Monoclinic Zr3Fe3Ge2Si10 from first principles

The starting structure is that of VCrSi4 (P2), with Cr replaced by Fe, V replaced by Zr, and the Si on one of its sites replaced by Ge.

VASP relaxed the atoms and the lattice in PBE, with PBE PAW potentials (Si, Fe_pv, Ge_d, Zr_sv), a 520 eV cutoff, Gaussian smearing of 0.1 eV and 7×2×6 k-points along the computed cell's own vectors. The spins are collinear and spin–orbit coupling is left out, so no moment has an orbital part. An atom's moment is the part within a sphere round it, so the atoms' moments needn't add up to the cell's. In a test, such moments on V to Ni lay typically 0.2 to 0.4 μB from measured ordered moments. In a test, a search of spin orders like the one below ended with antiparallel spins for three in four known antiferromagnets, and with parallel ones for seven in eight ferromagnets.

Computing times, on virtual CPUs of a shared server
Method | k-points | Work | Runs | Total CPU time
PBE (VASP) | 7×2×6 | 1 cell of 18 atoms, relaxed | 6 | 5.9 h
A total includes any relaxation, mostly from another method's geometry, and further runs for band edges, spin states, other properties or references, whose cells and meshes can differ.

A machine-learned potential finds that the relaxed structure, once disturbed, distorts and gains about 51 meV per atom or more. The PBE formation energy is against the pure elements, each relaxed by the same method, and has no fitted corrections. In a test on known compounds, such values lay typically 0.05 eV per atom from measured enthalpies, and over 0.18 in one case of ten. It doesn't show whether the crystal is stable against other compounds.

The crystal is monoclinic (P2). Its 18-atom cell in fractional coordinates:
a, b, c = 4.725, 13.212, 4.832 Å; α, β, γ = 90°, 118.47°, 90°
Si 0.8559 0.9108 0.6702
Si 0.8217 0.4145 0.6858
Si 0.3286 0.7627 0.1527
Si 0.3211 0.2524 0.1495
Si 0.8323 0.0739 0.1472
Si 0.1441 0.9108 0.3298
Si 0.1783 0.4145 0.3142
Si 0.6714 0.7627 0.8473
Si 0.6789 0.2524 0.8505
Si 0.1677 0.0739 0.8528
Fe 0.5 0.9163 0
Fe 0.5 0.4074 0
Fe 0 0.7628 0.5
Ge 0.8336 0.5841 0.1668
Ge 0.1664 0.5841 0.8332
Zr 0 0.2473 0.5
Zr 0.5 0.591 0.5
Zr 0.5 0.0784 0.5

Spin moments in μB, in the same order of atoms:
PBE: −0.01 −0.01 0.00 −0.01 −0.01 −0.01 −0.01 0.00 −0.01 −0.01 1.06 0.88 1.22 −0.01 −0.01 −0.02 −0.07 −0.01

Net spin moment of the 18-atom cell: PBE gives 2.64 μB
Formation energy: PBE gives −0.219 eV/atom
Volume: PBE gives 14.73 Å³ per atom

In PBE the state given has parallel spins, and no gap or one of under 0.1 eV. Its spins started with sizes of 3 μB on Fe. The crystal was first relaxed from a start with parallel spins, and two other patterns of signs were then tried at that geometry. The first state is the one given. The nearest other had antiparallel spins that don't cancel, with a net moment of 1.51 μB for this cell, and lay 6 meV per atom of Fe above it. So small a difference leaves the true order open. The relaxation kept the symmetry of the atoms and their starting spins. Any distortions of under 0.02 Å were then averaged out.